Relaxed structures: Hf3Ti3C2N4

In Hf3Ti3C2N4, one Ti atom in 9 (next to 1 C and 5 N) was replaced by Zr, Sn or Pb. All runs used one cell of 36 atoms, in which the atoms and the lattice relaxed.

Zr substituting for Ti (next to 1 C and 5 N) in Hf3Ti3C2N4 (Cm), 1 in 9, relaxed in r2SCAN:
36
Lattice="-5.2242 -4.7199 0.0063 -5.2242 4.7199 0.0063 3.8091 0 -8.0742" pbc="T T T"
N -5.216 -1.572 -7.352
N 0.027 0 -7.401
N -5.216 1.572 -7.352
Hf -3.787 -3.136 -6.696
Hf -3.833 0 -6.702
Hf -3.787 3.136 -6.696
N -2.378 -1.598 -6.031
N -7.578 0 -6.008
N -2.378 1.598 -6.031
Ti -6.249 -1.53 -5.27
Zr -0.981 0 -5.324
Ti -6.249 1.53 -5.27
N -4.723 -3.111 -4.707
N -4.759 0 -4.721
N -4.723 3.111 -4.707
Ti -3.305 -1.59 -3.975
Ti -8.487 0 -3.973
Ti -3.305 1.59 -3.975
C -1.939 -3.146 -3.389
C -1.939 3.146 -3.389
C -1.963 0 -3.342
Hf -0.472 -1.582 -2.721
Hf -5.697 0 -2.733
Hf -0.472 1.582 -2.721
N -4.225 -1.575 -2.026
N -9.451 0 -2.014
N -4.225 1.575 -2.026
Ti -8.003 -1.563 -1.435
Ti -2.787 0 -1.4
Ti -8.003 1.563 -1.435
C -1.457 -1.571 -0.68
C -6.681 0 -0.672
C -1.457 1.571 -0.68
Hf -5.216 -1.581 -0.044
Hf 0.014 0 -0.032
Hf -5.216 1.581 -0.044

Zr substituting for Ti (next to 1 C and 5 N) in Hf3Ti3C2N4 (Cm), 1 in 9, relaxed in PBEsol:
36
Lattice="-5.1866 -4.6884 0.0058 -5.1866 4.6884 0.0058 3.781 0 -8.0199" pbc="T T T"
N 0.03 0 -7.362
N -5.177 -1.562 -7.308
N -5.177 1.562 -7.308
Hf -3.758 -3.117 -6.652
Hf -3.796 0 -6.655
Hf -3.758 3.117 -6.652
N -2.353 -1.592 -5.979
N -7.513 0 -5.957
N -2.353 1.592 -5.979
Zr -0.963 0 -5.298
Ti -6.19 -1.527 -5.249
Ti -6.19 1.527 -5.249
N -4.687 -3.085 -4.669
N -4.724 0 -4.685
N -4.687 3.085 -4.669
Ti -3.287 -1.574 -3.961
Ti -8.438 0 -3.957
Ti -3.287 1.574 -3.961
C -1.932 -3.126 -3.369
C -1.932 3.126 -3.369
C -1.955 0 -3.32
Hf -0.468 -1.57 -2.7
Hf -5.655 0 -2.711
Hf -0.468 1.57 -2.7
N -4.189 -1.564 -2.017
N -9.376 0 -2.007
N -4.189 1.564 -2.017
Ti -7.96 -1.555 -1.412
Ti -2.783 0 -1.38
Ti -7.96 1.555 -1.412
C -1.456 -1.561 -0.682
C -6.643 0 -0.676
C -1.456 1.561 -0.682
Hf -5.179 -1.571 -0.035
Hf -10.36 0 -0.012
Hf -5.179 1.571 -0.035

Sn substituting for Ti (next to 1 C and 5 N) in Hf3Ti3C2N4 (Cm), 1 in 9, relaxed in r2SCAN:
36
Lattice="-5.2254 -4.7279 0.0084 -5.2254 4.7279 0.0084 3.8133 0 -8.0845" pbc="T T T"
N -5.207 -1.572 -7.354
N 0.014 0 -7.357
N -5.207 1.572 -7.354
Hf -3.777 -3.144 -6.708
Hf -3.834 0 -6.73
Hf -3.777 3.144 -6.708
N -2.35 -1.59 -6.042
N -7.591 0 -6.02
N -2.35 1.59 -6.042
Ti -6.24 -1.471 -5.271
Sn -0.983 0 -5.32
Ti -6.24 1.471 -5.271
N 0.487 -1.58 -4.739
N -4.732 0 -4.714
N 0.487 1.58 -4.739
Ti -8.462 0 -3.961
Ti -3.339 -1.576 -3.933
Ti -3.339 1.576 -3.933
C -1.944 -3.141 -3.398
C -1.971 0 -3.381
C -1.944 3.141 -3.398
Hf -5.699 -3.135 -2.714
Hf -5.709 0 -2.723
Hf -5.699 3.135 -2.714
N -4.22 -1.576 -2.033
N -9.459 0 -2.026
N -4.22 1.576 -2.033
Ti -8.001 -1.559 -1.429
Ti -2.779 0 -1.39
Ti -8.001 1.559 -1.429
C -1.46 -1.567 -0.683
C -6.679 0 -0.664
C -1.46 1.567 -0.683
Hf -5.213 -1.591 -0.061
Hf -5.213 1.591 -0.061
Hf 0.013 0 -0.041

Sn substituting for Ti (next to 1 C and 5 N) in Hf3Ti3C2N4 (Cm), 1 in 9, relaxed in PBEsol:
36
Lattice="-5.1917 -4.6992 0.0078 -5.1917 4.6992 0.0078 3.7878 0 -8.0326" pbc="T T T"
N -5.175 -1.564 -7.312
N 0.019 0 -7.331
N -5.175 1.564 -7.312
Hf -3.753 -3.128 -6.668
Hf -3.806 0 -6.683
Hf -3.753 3.128 -6.668
N -2.332 -1.591 -5.995
N -7.534 0 -5.971
N -2.332 1.591 -5.995
Ti -6.189 -1.466 -5.251
Sn -0.978 0 -5.278
Ti -6.189 1.466 -5.251
N -4.699 -3.117 -4.694
N -4.702 0 -4.682
N -4.699 3.117 -4.694
Ti -3.322 -1.566 -3.918
Ti -8.414 0 -3.946
Ti -3.322 1.566 -3.918
C -1.937 -3.125 -3.377
C -1.937 3.125 -3.377
C -1.966 0 -3.348
Hf -5.658 -3.116 -2.694
Hf -5.669 0 -2.706
Hf -5.658 3.116 -2.694
N -4.187 -1.566 -2.023
N -9.389 0 -2.018
N -4.187 1.566 -2.023
Ti -7.963 -1.552 -1.41
Ti -2.774 0 -1.375
Ti -7.963 1.552 -1.41
C -1.459 -1.559 -0.686
C -6.645 0 -0.668
C -1.459 1.559 -0.686
Hf -5.179 -1.581 -0.056
Hf -5.179 1.581 -0.056
Hf 0.012 0 -0.033

Pb substituting for Ti (next to 1 C and 5 N) in Hf3Ti3C2N4 (Cm), 1 in 9, relaxed in r2SCAN:
36
Lattice="-5.2655 -4.7607 -0.0056 -5.2655 4.7607 -0.0056 3.8208 0 -8.1222" pbc="T T T"
N 0.072 0 -7.721
N -5.295 -1.587 -7.403
N -5.295 1.587 -7.403
Hf -3.898 0 -6.761
Hf 1.386 -1.578 -6.743
Hf 1.386 1.578 -6.743
N -2.5 -1.695 -6.131
N -2.5 1.695 -6.131
N 2.841 0 -6.049
Pb -0.959 0 -5.373
Ti -6.331 -1.483 -5.316
Ti -6.331 1.483 -5.316
N -4.809 0 -4.763
N -4.664 -2.992 -4.669
N -4.664 2.992 -4.669
Ti -3.331 -1.605 -3.985
Ti -8.527 0 -3.987
Ti -3.331 1.605 -3.985
C -1.946 -3.168 -3.407
C -1.946 3.168 -3.407
C -1.995 0 -3.317
Hf -5.748 0 -2.762
Hf -5.728 -3.151 -2.745
Hf -5.728 3.151 -2.745
N -4.265 -1.595 -2.056
N -4.265 1.595 -2.056
N -9.53 0 -2.049
Ti -8.066 -1.574 -1.458
Ti -8.066 1.574 -1.458
Ti -2.801 0 -1.392
C -1.464 -1.584 -0.689
C -6.741 0 -0.683
C -1.464 1.584 -0.689
Hf -5.276 -1.601 -0.067
Hf -5.276 1.601 -0.067
Hf 0.007 0 -0.033

Pb substituting for Ti (next to 1 C and 5 N) in Hf3Ti3C2N4 (Cm), 1 in 9, relaxed in PBEsol:
36
Lattice="-5.2258 -4.7301 -0.0026 -5.2258 4.7301 -0.0026 3.7965 0 -8.0677" pbc="T T T"
N 0.068 0 -7.652
N -5.246 -1.577 -7.356
N -5.246 1.577 -7.356
Hf 1.381 -1.562 -6.705
Hf -3.856 0 -6.711
Hf 1.381 1.562 -6.705
N -2.46 -1.688 -6.07
N -2.46 1.688 -6.07
N -7.617 0 -6.004
Ti -6.266 -1.482 -5.289
Pb -0.941 0 -5.335
Ti -6.266 1.482 -5.289
N -4.768 0 -4.723
N -4.633 -2.973 -4.639
N -4.633 2.973 -4.639
Ti -3.31 -1.583 -3.96
Ti -8.468 0 -3.966
Ti -3.31 1.583 -3.96
C -1.937 -3.151 -3.385
C -1.937 3.151 -3.385
C -1.984 0 -3.294
Hf -5.681 -3.13 -2.716
Hf -5.704 0 -2.735
Hf -5.681 3.13 -2.716
N -4.224 -1.581 -2.041
N -9.447 0 -2.034
N -4.224 1.581 -2.041
Ti -8.018 -1.565 -1.43
Ti -2.796 0 -1.387
Ti -8.018 1.565 -1.43
C -1.463 -1.576 -0.688
C -6.699 0 -0.682
C -1.463 1.576 -0.688
Hf -5.234 -1.592 -0.058
Hf -5.234 1.592 -0.058
Hf 0.007 0 -0.024
